Relaxed structures: In3Ga2PAs4

Films of In3Ga2PAs4 with (010) faces were cut to different thicknesses. Each has the bulk's composition, and bare surfaces. Indices refer to the conventional cell of the ordered crystal (Cm). The in-plane lattice was held at the bulk's, and all atoms relaxed.

In3Ga2PAs4 (Cm), relaxed in HSE06:
{"group": "Cm", "cell": {"a": 13.814, "b": 4.166, "c": 10.209, "beta": 119.39}, "sites": [["As", "2a", 0.0868, 0.5, 0.3779], ["As", "2a", 0.21, 0, 0.8038], ["As", "2a", 0.4011, 0, 0.6143], ["As", "2a", 0.4949, 0.5, 0.9997], ["Ga", "2a", 0.4033, 0, 0.8568], ["Ga", "2a", 0.4915, 0.5, 0.2404], ["In", "2a", 0.1015, 0.5, 0.6452], ["In", "2a", 0.2045, 0, 0.0577], ["In", "2a", 0.2983, 0.5, 0.4489], ["P", "2a", 0.3081, 0.5, 0.2052]]}

The (010) surface of In3Ga2PAs4 (Cm), 4.2 Å film, relaxed in HSE06:
20
Lattice="12.521 0.0133 0 -2.7871 9.8121 0 0 0 15.0757" pbc="T T F"
As 3.247 0.974 6.137
As 10.325 2.948 6.171
As -0.946 7.078 6.162
As 4.766 5.085 6.383
P 5.913 8.831 6.417
Ga -1.203 9.304 7.129
In 2.983 3.343 7.209
In 9.937 5.32 7.196
In 8.541 1.391 7.273
Ga 4.411 7.306 7.342
Ga -0.456 2.393 7.734
In 0.887 6.291 7.802
In 5.07 0.407 7.88
Ga 6.451 4.405 7.947
In 7.85 8.256 7.866
As 12.42 0.186 8.693
P 1.046 3.919 8.659
As 6.708 2.178 8.914
As 8.114 5.887 8.939
As 2.671 7.847 8.905

The (010) surface of In3Ga2PAs4 (Cm), 4.2 Å film, relaxed in PBEsol:
20
Lattice="12.4602 -0.0015 0 -2.7851 9.7811 0 0 0 15.0757" pbc="T T F"
As 3.224 0.966 6.127
As 10.271 2.927 6.16
As -0.953 7.062 6.158
As 4.733 5.068 6.373
P 5.868 8.791 6.402
Ga -1.206 9.274 7.144
In 2.968 3.324 7.226
In 9.889 5.287 7.213
In 8.503 1.372 7.284
Ga 4.382 7.274 7.353
Ga -0.456 2.384 7.723
In 0.88 6.263 7.791
In 7.806 8.214 7.85
In 5.051 0.397 7.863
Ga 6.417 4.383 7.932
As 12.356 0.176 8.703
P 1.03 3.901 8.674
As 6.67 2.17 8.918
As 8.061 5.856 8.949
As 2.649 7.819 8.916

The (010) surface of In3Ga2PAs4 (Cm), 4.2 Å film, relaxed in r2SCAN:
20
Lattice="12.5087 -0.0048 0 -2.7985 9.811 0 0 0 15.0757" pbc="T T F"
As 3.238 0.969 6.135
As 10.318 2.931 6.177
As -0.959 7.083 6.166
As 4.757 5.078 6.398
P 5.886 8.815 6.412
Ga -1.213 9.303 7.126
In 2.976 3.333 7.221
In 9.922 5.301 7.204
In 8.531 1.377 7.277
Ga 4.396 7.294 7.342
Ga -0.459 2.391 7.734
In 0.878 6.285 7.798
In 5.066 0.398 7.872
In 7.831 8.237 7.855
Ga 6.44 4.395 7.95
As 12.411 0.17 8.678
P 1.031 3.912 8.664
As 6.695 2.176 8.91
As 8.093 5.872 8.94
As 2.664 7.838 8.898

The (010) surface of In3Ga2PAs4 (Cm), 6.2 Å film, relaxed in HSE06:
30
Lattice="12.521 0.0133 0 -2.7871 9.8121 0 0 0 17.1514" pbc="T T F"
As 3.369 0.92 6.188
As -0.682 7.025 6.199
As 10.638 2.84 6.299
As 4.937 4.992 6.336
P 6.162 8.748 6.303
In 8.544 1.364 6.833
In 2.901 3.406 6.846
In 9.97 5.318 6.798
Ga 4.451 7.307 6.926
Ga -1.229 9.284 6.903
As 12.387 0.13 8.576
In 4.58 0.571 8.576
As 6.71 2.155 8.576
Ga 11.667 2.546 8.576
P 1.094 3.959 8.576
Ga 5.983 4.551 8.576
As 8.101 5.868 8.576
In 0.465 6.465 8.576
As 2.722 7.882 8.576
In 7.395 8.408 8.576
Ga 4.451 7.307 10.225
Ga -1.229 9.284 10.248
In 8.544 1.364 10.319
In 2.901 3.406 10.306
In 9.97 5.318 10.354
As 4.937 4.992 10.816
P 6.162 8.748 10.848
As 10.638 2.84 10.852
As 3.369 0.92 10.963
As -0.682 7.025 10.952

The (010) surface of In3Ga2PAs4 (Cm), 6.2 Å film, relaxed in PBEsol:
30
Lattice="12.4602 -0.0015 0 -2.7851 9.7811 0 0 0 17.1514" pbc="T T F"
As 3.354 0.907 6.184
As -0.676 7.007 6.195
As 10.603 2.81 6.3
As 4.92 4.97 6.333
P 6.127 8.704 6.294
In 9.928 5.282 6.819
In 8.509 1.345 6.856
In 2.89 3.387 6.865
Ga 4.423 7.274 6.944
Ga -1.234 9.25 6.923
As 12.315 0.122 8.576
In 4.532 0.571 8.576
As 6.662 2.15 8.576
Ga 11.594 2.53 8.576
P 1.073 3.947 8.576
Ga 5.924 4.538 8.576
As 8.044 5.838 8.576
In 0.434 6.445 8.576
As 2.689 7.857 8.576
In 7.327 8.374 8.576
Ga 4.423 7.274 10.207
Ga -1.234 9.25 10.229
In 8.509 1.345 10.295
In 2.89 3.387 10.286
In 9.928 5.282 10.333
As 4.92 4.97 10.818
As 10.603 2.81 10.851
P 6.127 8.704 10.858
As 3.354 0.907 10.967
As -0.676 7.007 10.956

The (010) surface of In3Ga2PAs4 (Cm), 6.2 Å film, relaxed in r2SCAN:
30
Lattice="12.5087 -0.0048 0 -2.7985 9.811 0 0 0 17.1514" pbc="T T F"
As 3.361 0.912 6.188
As -0.694 7.033 6.199
As 10.633 2.82 6.303
As 4.928 4.987 6.34
P 6.139 8.73 6.3
In 8.534 1.351 6.833
In 2.892 3.4 6.845
In 9.955 5.297 6.797
Ga 4.438 7.293 6.929
Ga -1.241 9.282 6.905
As 12.381 0.113 8.576
In 4.571 0.564 8.576
As 6.697 2.153 8.576
Ga 11.653 2.524 8.576
P 1.08 3.955 8.576
Ga 5.966 4.543 8.576
As 8.082 5.85 8.576
In 0.45 6.464 8.576
As 2.715 7.872 8.576
In 7.375 8.392 8.576
Ga 4.438 7.293 10.223
Ga -1.241 9.282 10.247
In 8.534 1.351 10.318
In 2.892 3.4 10.306
In 9.955 5.297 10.354
As 10.633 2.82 10.848
As 4.928 4.987 10.812
P 6.139 8.73 10.852
As 3.361 0.912 10.964
As -0.694 7.033 10.952

The (010) surface of In3Ga2PAs4 (Cm), 8.3 Å film, relaxed in HSE06:
40
Lattice="12.521 0.0133 0 -2.7871 9.8121 0 0 0 19.2271" pbc="T T F"
As 3.346 0.916 6.134
As -0.706 7.033 6.177
As 10.662 2.85 6.271
As 4.939 4.991 6.32
P 6.149 8.749 6.289
In 8.62 1.356 6.933
In 10.017 5.299 6.923
In 2.972 3.371 6.969
Ga 4.5 7.28 7.037
Ga -1.185 9.273 7.003
In 4.713 0.503 8.37
In 0.557 6.427 8.43
Ga 11.784 2.514 8.452
Ga 6.086 4.513 8.456
In 7.472 8.403 8.451
As 6.776 2.136 8.594
P 1.165 3.939 8.635
As 8.143 5.864 8.638
As 12.448 0.112 8.658
As 2.795 7.833 8.673
As 3.276 0.952 10.589
As 10.449 2.934 10.554
As 4.794 5.011 10.569
As -0.878 7.036 10.633
P 6.032 8.851 10.592
In 8.211 1.527 10.797
In 2.606 3.49 10.776
Ga 4.13 7.413 10.775
Ga -1.568 9.413 10.771
In 9.58 5.416 10.857
Ga -0.367 2.367 12.19
Ga 6.469 4.374 12.225
In 5.15 0.387 12.304
In 0.966 6.256 12.294
In 7.839 8.284 12.258
As 0.072 0.078 12.907
P 1.282 3.836 12.938
As 6.948 2.133 13.05
As 3.008 7.749 12.956
As 8.213 5.829 13.093

The (010) surface of In3Ga2PAs4 (Cm), 8.3 Å film, relaxed in PBEsol:
40
Lattice="12.4602 -0.0015 0 -2.7851 9.7811 0 0 0 19.2271" pbc="T T F"
As 3.327 0.907 6.132
As -0.702 7.017 6.184
As 10.624 2.822 6.276
As 4.917 4.969 6.318
P 6.115 8.704 6.286
In 8.587 1.335 6.962
In 2.961 3.353 6.997
In 9.977 5.263 6.954
Ga -1.187 9.242 7.028
Ga 4.476 7.244 7.057
In 4.679 0.494 8.368
In 0.535 6.407 8.441
Ga 11.718 2.492 8.459
Ga 6.038 4.496 8.455
In 7.419 8.367 8.456
As 6.73 2.129 8.596
P 1.146 3.927 8.647
As 8.09 5.833 8.648
As 12.383 0.102 8.669
As 2.771 7.803 8.681
As 10.394 2.912 10.547
As 3.252 0.944 10.579
As 4.761 4.994 10.558
As -0.892 7.021 10.631
P 5.983 8.816 10.581
In 8.158 1.516 10.786
In 2.582 3.477 10.771
Ga 4.096 7.383 10.768
Ga -1.585 9.387 10.772
In 9.516 5.383 10.859
Ga -0.361 2.354 12.17
Ga 6.436 4.351 12.199
In 7.798 8.243 12.23
In 5.139 0.373 12.273
In 0.965 6.226 12.265
As 0.079 0.079 12.91
P 1.277 3.814 12.941
As 6.92 2.125 13.043
As 3.001 7.714 12.951
As 8.164 5.797 13.095

The (010) surface of In3Ga2PAs4 (Cm), 8.3 Å film, relaxed in r2SCAN:
40
Lattice="12.5087 -0.0048 0 -2.7985 9.811 0 0 0 19.2271" pbc="T T F"
As 3.337 0.909 6.134
As -0.717 7.04 6.182
As 10.661 2.829 6.28
As 4.933 4.985 6.331
P 6.125 8.73 6.285
In 8.611 1.342 6.933
In 10.002 5.278 6.924
In 2.964 3.365 6.971
Ga 4.486 7.266 7.038
Ga -1.198 9.273 7.001
In 4.706 0.493 8.37
In 0.541 6.426 8.435
In 7.452 8.386 8.449
Ga 11.77 2.492 8.46
Ga 6.071 4.504 8.464
As 6.762 2.134 8.589
P 1.153 3.935 8.638
As 8.124 5.847 8.638
As 12.44 0.096 8.652
As 2.787 7.823 8.669
As 3.269 0.944 10.589
As 10.441 2.915 10.558
As 4.787 5.004 10.575
As -0.891 7.042 10.638
P 6.008 8.838 10.589
In 8.195 1.518 10.792
In 2.597 3.483 10.779
Ga 4.116 7.4 10.767
Ga -1.583 9.412 10.763
In 9.561 5.396 10.857
Ga -0.369 2.363 12.189
Ga 6.456 4.365 12.226
In 5.147 0.375 12.303
In 0.957 6.25 12.294
In 7.819 8.268 12.256
As 0.078 0.082 12.896
P 1.27 3.827 12.942
As 3.007 7.737 12.947
As 6.937 2.132 13.045
As 8.192 5.812 13.093
